Relaxed structures: CaIn2PbCl6

In CaIn2PbCl6, every Ca atom was replaced by Sr or Cd. Each began in the structure of CaIn2PbCl6, and the atoms and the lattice relaxed within its symmetry.

CaIn2PbCl6 (R3), relaxed in vdW-DF (SIESTA):
{"group": "R3", "cell": {"a": 7.89, "c": 19.032}, "sites": [["Ca", "3a", 0, 0, 0.0024], ["Cl", "9b", 0.0772, 0.7422, 0.0757], ["Cl", "9b", 0.0864, 0.3618, 0.5784], ["In", "3a", 0, 0, 0.2734], ["In", "3a", 0, 0, 0.7729], ["Pb", "3a", 0, 0, 0.5036]]}

SrIn2PbCl6 (R3), relaxed in vdW-DF (SIESTA):
{"group": "R3", "cell": {"a": 8.018, "c": 19.459}, "sites": [["Cl", "9b", 0.0751, 0.3589, 0.5745], ["Cl", "9b", 0.0757, 0.7226, 0.0749], ["In", "3a", 0, 0, 0.2797], ["In", "3a", 0, 0, 0.7778], ["Pb", "3a", 0, 0, 0.5047], ["Sr", "3a", 0, 0, 0.0042]]}

CdIn2PbCl6 (R3), relaxed in PBEsol (our DFT code):
{"group": "R3", "cell": {"a": 7.47, "c": 18.486}, "sites": [["Cd", "3a", 0, 0, 0.0013], ["Cl", "9b", 0.0003, 0.5828, 0.7376], ["Cl", "9b", 0.0949, 0.3665, 0.5768], ["In", "3a", 0, 0, 0.2837], ["In", "3a", 0, 0, 0.7843], ["Pb", "3a", 0, 0, 0.502]]}

CdIn2PbCl6 (R3), relaxed in vdW-DF (SIESTA):
{"group": "R3", "cell": {"a": 7.85, "c": 18.613}, "sites": [["Cd", "3a", 0, 0, 0.0041], ["Cl", "9b", 0.0063, 0.59, 0.7434], ["Cl", "9b", 0.0911, 0.3636, 0.5799], ["In", "3a", 0, 0, 0.2661], ["In", "3a", 0, 0, 0.7702], ["Pb", "3a", 0, 0, 0.5044]]}

SrIn2PbCl6 (R3), held on the lattice of CaIn2PbCl6, relaxed in r2SCAN (our DFT code):
{"group": "R3", "cell": {"a": 7.705, "c": 18.665}, "sites": [["Cl", "9b", 0.0785, 0.3729, 0.5704], ["Cl", "9b", 0.0851, 0.7203, 0.0739], ["In", "3a", 0, 0, 0.2837], ["In", "3a", 0, 0, 0.7831], ["Pb", "3a", 0, 0, 0.5079], ["Sr", "3a", 0, 0, 0.0072]]}

SrIn2PbCl6 (R3), held on the lattice of CaIn2PbCl6, relaxed in PBEsol (our DFT code):
{"group": "R3", "cell": {"a": 7.572, "c": 18.684}, "sites": [["Cl", "9b", 0.0731, 0.3703, 0.5709], ["Cl", "9b", 0.0778, 0.7135, 0.0727], ["In", "3a", 0, 0, 0.2862], ["In", "3a", 0, 0, 0.7855], ["Pb", "3a", 0, 0, 0.5062], ["Sr", "3a", 0, 0, 0.006]]}

SrIn2PbCl6 (R3), held on the lattice of CaIn2PbCl6, relaxed in vdW-DF (SIESTA):
{"group": "R3", "cell": {"a": 7.888, "c": 19.039}, "sites": [["Cl", "9b", 0.0739, 0.3633, 0.5743], ["Cl", "9b", 0.0748, 0.719, 0.0752], ["In", "3a", 0, 0, 0.2774], ["In", "3a", 0, 0, 0.7751], ["Pb", "3a", 0, 0, 0.5072], ["Sr", "3a", 0, 0, 0.0064]]}
